Nb5MnAu4 (P4/mmm)

This crystal was derived from Ti5MnRh4 (P4/mmm) by replacing Ti by Nb, then replacing Rh by Au.

How was it computed?
We optimised the atoms and lattice with plane-wave r2SCAN in our DFT code, keeping the symmetry. For comparison we relaxed it with the hybrid HSE06 (our DFT code) and PBEsol (our DFT code).

Computing times, on virtual CPUs of a shared AMD EPYC server
Method | k-points | One run
r2SCAN (our DFT code) | 10×10×2 | 57 s on 1 CPU
r2SCAN (GPAW) | 10×10×2 | not given
PBEsol (our DFT code) | 10×10×2 | 37 s on 1 CPU
r2SCAN (our DFT code, second run) | 10×10×2 | 51 s on 2 CPUs
HSE06 (our DFT code) | 10×10×2 | 43 s on 8 CPUs
HISS (our DFT code) | 10×10×2 | 53 s on 8 CPUs
One run is the wall time to compute the 10-atom cell from scratch, at fixed geometry with those k-points, plus any analysis of its bands, orbitals and charges, which differs between methods.

The properties listed below are for a state with no moment on Mn. The formation energy's elemental references include antiferromagnetic fcc Mn. HSE06 tends to make a metal's bands too wide and its moments too large, so a GGA is often nearer to measurement. The density of states is a broadened average over interpolated bands, and can be 20% or more from the value at the Fermi level itself.

Where are the atoms?
The crystal is tetragonal (P4/mmm). Its primitive cell in POSCAR format:
Nb5MnAu4
1.0
2.893 0 0
0 2.893 0
0 0 20.1084
Nb Mn Au
5 1 4
Direct
0 0 0
0 0 0.2077
0 0 0.7923
0 0 0.4204
0 0 0.5796
0.5 0.5 0.5
0.5 0.5 0.1034
0.5 0.5 0.8966
0.5 0.5 0.3105
0.5 0.5 0.6895

What does the calculation predict?
Formation energy (eV/atom): r2SCAN gives −0.065, HSE06 gives 0.083, PBEsol gives −0.118
Volume per atom (Å³): r2SCAN gives 16.83, HSE06 gives 16.75, PBEsol gives 16.42
Bulk modulus (GPa): PBEsol gives 200
Density of states at E_F (states/eV per atom): r2SCAN gives 0.83, HSE06 gives 0.57, PBEsol gives 0.94
Shear modulus (GPa): PBEsol gives 51
Debye temperature from elasticity (K): PBEsol gives 260

It has no band gap in r2SCAN, and the states at the Fermi level are mainly Nb d. It has none in HSE06 or HISS either.

What is known of its stability?
At 0 K, PBEsol finds no imaginary vibration at the zone centre.